Relaxed structures: La2Co3

A uniaxial stress strained La2Co3 along [001]. Positive strain is tensile. The atoms and the rest of the lattice relaxed, so that the only stress is the imposed one.

La2Co3 (Cmce), +0.8% uniaxial strain along [001], spin-polarized, relaxed in PBEsol:
{"group": "Cmce", "cell": {"a": 4.696, "b": 10.083, "c": 7.645}, "sites": [["Co", "4a", 0, 0, 0], ["Co", "8e", 0.25, 0.0887, 0.75], ["La", "8f", 0, 0.151, 0.4111]]}

La2Co3 (Cmce), +1.6% uniaxial strain along [001], spin-polarized, relaxed in PBEsol:
{"group": "Cmce", "cell": {"a": 4.683, "b": 10.042, "c": 7.706}, "sites": [["Co", "4a", 0, 0, 0], ["Co", "8e", 0.25, 0.0875, 0.75], ["La", "8f", 0, 0.1514, 0.4108]]}

La2Co3 (Cmce), +2.4% uniaxial strain along [001], spin-polarized, relaxed in PBEsol:
{"group": "Cmce", "cell": {"a": 4.67, "b": 10.003, "c": 7.766}, "sites": [["Co", "4a", 0, 0, 0], ["Co", "8e", 0.25, 0.0862, 0.75], ["La", "8f", 0, 0.1518, 0.4106]]}

La2Co3 (Cmce), +2.4% uniaxial strain along [001], other dimensions held, spin-polarized, relaxed in PBEsol:
{"group": "Cmce", "cell": {"a": 4.711, "b": 10.124, "c": 7.766}, "sites": [["Co", "4a", 0, 0, 0], ["Co", "8e", 0.25, 0.0855, 0.75], ["La", "8f", 0, 0.1511, 0.4113]]}
